Relaxed structures: Pb2Sn2S3Se

In Pb2Sn2S3Se, every Pb atom was replaced by Mg, Ge or Cd. Each began in the structure of Pb2Sn2S3Se, and the atoms and the lattice relaxed within its symmetry.

Pb2Sn2S3Se (R-3m), relaxed in PBEsol (VASP):
{"group": "R-3m", "cell": {"a": 4.152, "c": 40.698}, "sites": [["Pb", "6c", 0, 0, 0.1247], ["S", "3b", 0, 0, 0.5], ["S", "6c", 0, 0, 0.251], ["Se", "3a", 0, 0, 0], ["Sn", "6c", 0, 0, 0.3763]]}

Mg2Sn2S3Se (R-3m), relaxed in PBEsol (VASP):
{"group": "R-3m", "cell": {"a": 3.886, "c": 39.092}, "sites": [["Mg", "6c", 0, 0, 0.1297], ["S", "3b", 0, 0, 0.5], ["S", "6c", 0, 0, 0.2395], ["Se", "3a", 0, 0, 0], ["Sn", "6c", 0, 0, 0.3813]]}

Ge2Sn2S3Se (R-3m), unstable to distortion according to a learned potential, relaxed in PBEsol (VASP):
{"group": "R-3m", "cell": {"a": 3.939, "c": 39.038}, "sites": [["Ge", "6c", 0, 0, 0.1292], ["S", "3b", 0, 0, 0.5], ["S", "6c", 0, 0, 0.2419], ["Se", "3a", 0, 0, 0], ["Sn", "6c", 0, 0, 0.3809]]}

Cd2Sn2S3Se (R-3m), unstable to distortion according to a learned potential, relaxed in PBEsol (VASP):
{"group": "R-3m", "cell": {"a": 3.987, "c": 38.931}, "sites": [["Cd", "6c", 0, 0, 0.1283], ["S", "3b", 0, 0, 0.5], ["S", "6c", 0, 0, 0.2432], ["Se", "3a", 0, 0, 0], ["Sn", "6c", 0, 0, 0.3803]]}

Cd2Sn2S3Se (R-3m), held on the lattice of Pb2Sn2S3Se, relaxed in r2SCAN (VASP):
{"group": "R-3m", "cell": {"a": 4.204, "c": 41.195}, "sites": [["Cd", "6c", 0, 0, 0.1282], ["S", "3b", 0, 0, 0.5], ["S", "6c", 0, 0, 0.2433], ["Se", "3a", 0, 0, 0], ["Sn", "6c", 0, 0, 0.38]]}

Cd2Sn2S3Se (R-3m), held on the lattice of Pb2Sn2S3Se, relaxed in PBEsol (VASP):
{"group": "R-3m", "cell": {"a": 4.152, "c": 40.704}, "sites": [["Cd", "6c", 0, 0, 0.1282], ["S", "3b", 0, 0, 0.5], ["S", "6c", 0, 0, 0.2433], ["Se", "3a", 0, 0, 0], ["Sn", "6c", 0, 0, 0.3801]]}
